Relaxed structures: NbSnS2

One point defect at a time was put into NbSnS2: Nb vacancy; Sn-on-Nb antisite; Sn vacancy. The perfect cell has 32 atoms. Its lattice was held, and the atoms relaxed.

A neutral Nb vacancy in NbSnS2 (P63/mmc), 32-atom cell, relaxed in PBE (VASP):
{"group": "P-6m2", "cell": {"a": 6.702, "c": 17.582}, "sites": [["Nb", "1c", "1/3", "2/3", 0], ["Nb", "3j", 0.3303, 0.1652, 0], ["Nb", "3k", 0.0161, 0.508, 0.5], ["S", "2i", "2/3", "1/3", 0.088], ["S", "2i", "2/3", "1/3", 0.4144], ["S", "6n", 0.1669, 0.3339, 0.089], ["S", "6n", 0.1673, 0.3346, 0.4119], ["Sn", "2i", "2/3", "1/3", 0.2482], ["Sn", "6n", 0.1689, 0.3378, 0.2568]]}

A neutral Sn-on-Nb antisite in NbSnS2 (P63/mmc), 32-atom cell, relaxed in PBE (VASP):
{"group": "P-6m2", "cell": {"a": 6.702, "c": 17.582}, "sites": [["Nb", "1c", "1/3", "2/3", 0], ["Nb", "3j", 0.3335, 0.1667, 0], ["Nb", "3k", 0.0061, 0.5031, 0.5], ["S", "2i", "2/3", "1/3", 0.0885], ["S", "2i", "2/3", "1/3", 0.4127], ["S", "6n", 0.1667, 0.3334, 0.0883], ["S", "6n", 0.1752, 0.3504, 0.4086], ["Sn", "1b", 0, 0, 0.5], ["Sn", "2i", "2/3", "1/3", 0.248], ["Sn", "6n", 0.166, 0.332, 0.2462]]}

A neutral Sn vacancy in NbSnS2 (P63/mmc), 32-atom cell, relaxed in PBE (VASP):
{"group": "C2", "cell": {"a": 11.609, "b": 6.702, "c": 17.582, "beta": 90.0}, "sites": [["Nb", "4c", 0.0818, 0.2476, 0.2494], ["Nb", "4c", 0.0818, 0.754, 0.2494], ["Nb", "4c", 0.165, 0.0008, 0.7506], ["Nb", "4c", 0.1671, 0.5008, 0.7506], ["S", "4c", 0.0001, 0.5008, 0.8387], ["S", "4c", 0.0003, 0.5008, 0.6624], ["S", "4c", 0.0005, 0.0008, 0.661], ["S", "4c", 0.0005, 0.0008, 0.8403], ["S", "4c", 0.2493, 0.7502, 0.1613], ["S", "4c", 0.2493, 0.2514, 0.1613], ["S", "4c", 0.2494, 0.2511, 0.3376], ["S", "4c", 0.2494, 0.7505, 0.3376], ["Sn", "2a", 0, 0.5021, 0], ["Sn", "2b", 0, 0.0006, 0.5], ["Sn", "2b", 0, 0.5008, 0.5], ["Sn", "4c", 0.2483, 0.7536, 0], ["Sn", "4c", 0.2499, 0.2505, 0.5]]}
